Relaxed structures from a DFT study of interstitial Li in AlN (P63mc)

They can include metastable forms and reference structures, such as a clean host or a free molecule. Learned potentials proposed many of the starting structures, and made any amorphous part.

A periodic cell (Al32LiN32, charge +1), relaxed in DD-RSH-CAM:
65
Lattice="7.7677 2.6908 -4.9791 -1.5535 8.0724 -4.9791 7.7677 2.6908 4.9791" pbc="T T T"
N 4.686 9.884 -8.077
N 7.738 9.885 -8.078
Al 3.117 8.973 -7.465
Al 6.212 8.912 -7.415
N 4.679 6.275 -5.561
N 7.768 6.327 -5.585
N 3.113 8.969 -5.564
N 9.312 8.976 -5.571
N 10.834 11.637 -5.585
N 6.207 8.973 -5.541
Al 7.769 4.58 -5.055
Al 12.348 12.509 -5.054
Al 4.663 4.484 -4.965
Al 3.128 7.169 -4.983
Al 6.21 7.183 -4.957
Al 9.326 7.19 -4.978
Al 4.654 9.872 -4.957
Al 7.767 9.866 -4.96
Al 10.866 9.855 -4.979
Li 7.765 2.696 -3.892
N 1.547 4.494 -3.085
N 4.644 4.495 -3.066
N 7.765 4.453 -3.099
N 10.882 4.493 -3.077
N 3.096 7.177 -3.086
N 6.215 7.17 -3.062
N 9.322 7.165 -3.081
N 12.43 7.174 -3.063
N 4.661 9.863 -3.055
N 7.776 9.862 -3.059
N 10.886 9.872 -3.082
N 13.979 9.857 -3.075
Al 3.095 3.595 -2.482
Al 1.544 6.285 -2.494
Al 4.648 6.286 -2.481
Al 7.77 6.268 -2.486
Al 10.882 6.28 -2.482
Al 3.098 8.962 -2.505
Al 6.22 8.967 -2.482
Al 9.342 8.958 -2.509
Al 12.43 8.962 -2.482
Al 6.158 3.62 -2.434
Al 9.371 3.619 -2.435
N 1.54 0.887 -0.567
N 3.101 3.59 -0.584
N 6.206 3.594 -0.561
N 9.316 3.591 -0.562
N 4.656 6.282 -0.584
N 7.77 6.275 -0.585
N 10.888 6.266 -0.582
N 14.002 6.267 -0.564
N 9.365 8.943 -0.612
N 6.217 8.986 -0.568
Al 7.852 9.818 -0.075
Al 3.109 1.798 0.005
Al 4.649 4.491 0.02
Al 7.762 4.489 0.022
Al 10.866 4.486 0.021
Al 6.211 7.173 0.006
Al 9.337 7.16 -0.003
N 7.772 4.487 1.924
N 10.88 4.488 1.916
Al 6.216 3.587 2.498
Al 9.328 3.584 2.497
Al 7.77 6.29 2.474

A periodic cell (Al32LiN32, net moment 1 μB), relaxed in DD-RSH-CAM:
65
Lattice="7.7677 2.6908 -4.9791 -1.5535 8.0724 -4.9791 7.7677 2.6908 4.9791" pbc="T T T"
N 4.693 9.895 -8.11
N 7.814 9.926 -8.126
Al 6.269 9.03 -7.549
N 3.091 9.047 -5.656
N 6.323 9.11 -5.691
N 4.713 6.227 -5.626
N 7.737 6.328 -5.551
N 9.36 9.012 -5.591
N 10.909 11.702 -5.593
Al 7.879 4.49 -5.09
Al 0.078 7.203 -5.03
Al 9.32 7.224 -5.002
Al 3.258 7.28 -4.973
Al 6.092 7.405 -5.026
Al 4.696 9.783 -4.966
Al 7.828 9.93 -5.021
Al 10.906 9.905 -5.001
Al 12.472 12.594 -5.022
Li 6.261 5.453 -3.94
N 1.583 4.528 -3.089
N 4.724 4.541 -3.13
N 7.775 4.536 -3.13
N 10.901 4.524 -3.126
N 3.115 7.216 -3.063
N 6.269 7.162 -3.07
N 9.367 7.227 -3.101
N 12.461 7.2 -3.11
N 4.698 9.925 -3.051
N 7.806 9.895 -3.114
N 10.916 9.907 -3.112
N 14.015 9.91 -3.106
Al 0.02 3.637 -2.486
Al 3.143 3.636 -2.519
Al 6.251 3.558 -2.456
Al 9.35 3.63 -2.532
Al 1.572 6.325 -2.511
Al 7.865 6.338 -2.452
Al 10.906 6.31 -2.542
Al 4.644 6.353 -2.457
Al 3.141 9.014 -2.514
Al 6.246 8.993 -2.517
Al 9.378 9.019 -2.498
Al 12.466 8.993 -2.531
Al 10.899 11.703 -2.542
N 1.619 0.919 -0.653
N 3.121 3.643 -0.622
N 6.246 3.589 -0.584
N 9.354 3.643 -0.63
N 4.696 6.309 -0.588
N 7.814 6.311 -0.582
N 10.865 6.285 -0.643
N 14.024 6.333 -0.595
N 6.269 9.001 -0.617
N 9.411 9.017 -0.603
Al 3.144 1.845 -0.051
Al 12.384 7.145 -0.109
Al 4.695 4.502 -0.021
Al 7.793 4.508 -0.009
Al 10.9 4.514 -0.042
Al 6.255 7.211 -0.019
Al 9.357 7.232 -0.008
N 10.905 4.541 1.843
N 7.806 4.531 1.894
Al 9.369 3.622 2.434
Al 6.251 3.636 2.468

A periodic cell (Al32LiN32, charge -1), relaxed in DD-RSH-CAM:
65
Lattice="7.7677 2.6908 -4.9791 -1.5535 8.0724 -4.9791 7.7677 2.6908 4.9791" pbc="T T T"
Li 6.225 10.761 -8.336
N 4.687 9.87 -7.946
N 7.763 9.871 -7.942
Al 6.227 8.851 -7.355
Al 3.123 8.983 -7.447
N 4.614 6.305 -5.553
N 7.776 6.215 -5.537
N 6.238 8.922 -5.5
N 3.128 8.979 -5.547
N 9.346 8.956 -5.541
N 10.935 11.687 -5.537
Al 7.771 4.262 -4.997
Al 6.221 7.1 -4.961
Al 3.059 7.199 -4.955
Al 9.31 7.151 -4.958
Al 7.799 9.85 -4.968
Al 4.674 9.851 -4.971
Al 10.891 9.891 -4.958
Al 12.624 12.668 -4.995
N 4.628 4.505 -3.071
N 10.915 4.513 -3.059
N 6.211 7.122 -3.095
N 3.097 7.193 -3.05
N 9.306 7.179 -3.054
N 12.391 7.199 -3.097
N 13.979 9.821 -3.058
N 4.677 9.866 -3.091
N 7.775 9.864 -3.089
N 10.866 9.88 -3.054
N 1.534 4.489 -3.049
N 7.78 4.463 -2.965
Al 3.088 3.594 -2.473
Al 1.55 6.283 -2.461
Al 4.647 6.294 -2.473
Al 7.765 6.26 -2.468
Al 10.868 6.306 -2.467
Al 6.226 8.926 -2.538
Al 12.403 8.964 -2.466
Al 0.006 3.543 -2.447
Al 6.123 3.643 -2.384
Al 9.432 3.639 -2.375
Al 3.15 8.989 -2.447
Al 9.304 8.981 -2.448
N 1.692 0.973 -0.705
N 13.841 6.361 -0.706
N 6.219 8.814 -0.705
N 3.115 3.604 -0.58
N 4.653 6.266 -0.579
N 7.771 6.258 -0.568
N 10.83 6.308 -0.575
N 6.202 3.596 -0.525
N 9.376 3.593 -0.52
N 9.27 9 -0.55
Al 3.142 1.815 -0.004
Al 4.633 4.502 0.02
Al 7.79 4.483 0.007
Al 10.945 4.519 0.018
Al 6.215 7.137 -0.003
Al 9.279 7.208 0.024
Al 12.384 7.203 -0.011
Al 7.585 9.974 -0.019
N 7.777 4.473 1.887
N 10.923 4.517 1.884
Al 6.187 3.605 2.442
Al 9.367 3.603 2.441

A periodic cell (Al32LiN32, net moment 1 μB), relaxed in DD-RSH-CAM:
65
Lattice="7.7677 2.6908 -4.9791 -1.5535 8.0724 -4.9791 7.7677 2.6908 4.9791" pbc="T T T"
Li 6.217 10.763 -8.474
N 4.688 9.88 -8.022
N 7.747 9.879 -8.021
Al 3.118 8.98 -7.475
Al 6.219 8.865 -7.387
N 4.64 6.291 -5.578
N 7.769 6.258 -5.573
N 3.12 8.976 -5.576
N 9.329 8.966 -5.575
N 10.893 11.67 -5.573
N 6.225 8.945 -5.531
Al 7.77 4.418 -5.037
Al 6.213 7.135 -4.976
Al 3.089 7.188 -4.985
Al 9.315 7.168 -4.985
Al 4.662 9.858 -4.977
Al 7.787 9.856 -4.976
Al 10.879 9.877 -4.985
Al 12.488 12.59 -5.037
N 1.536 4.492 -3.083
N 4.631 4.503 -3.09
N 10.901 4.505 -3.088
N 6.211 7.142 -3.1
N 3.093 7.189 -3.083
N 9.312 7.173 -3.083
N 12.407 7.189 -3.101
N 13.978 9.835 -3.088
N 4.671 9.866 -3.092
N 7.773 9.864 -3.092
N 10.873 9.877 -3.083
N 7.771 4.456 -3.043
Al 3.087 3.596 -2.496
Al 1.546 6.284 -2.496
Al 4.644 6.293 -2.496
Al 7.765 6.266 -2.496
Al 10.874 6.296 -2.493
Al 6.223 8.941 -2.531
Al 3.129 8.98 -2.489
Al 9.318 8.972 -2.491
Al 12.413 8.963 -2.493
Al 6.125 3.64 -2.41
Al 9.414 3.637 -2.408
N 1.623 0.934 -0.664
N 13.912 6.32 -0.665
N 6.218 8.892 -0.664
N 3.107 3.599 -0.601
N 6.203 3.595 -0.552
N 9.348 3.592 -0.551
N 4.652 6.273 -0.601
N 7.768 6.265 -0.597
N 10.854 6.292 -0.599
N 9.308 8.978 -0.591
Al 7.715 9.897 -0.059
Al 3.125 1.808 -0.024
Al 4.636 4.5 0.003
Al 7.776 4.489 0.002
Al 10.91 4.508 0.003
Al 6.211 7.155 -0.024
Al 9.302 7.186 -0.006
Al 12.405 7.19 -0.023
N 7.774 4.477 1.887
N 10.903 4.506 1.879
Al 6.196 3.599 2.448
Al 9.351 3.596 2.448
Al 7.77 6.256 2.49
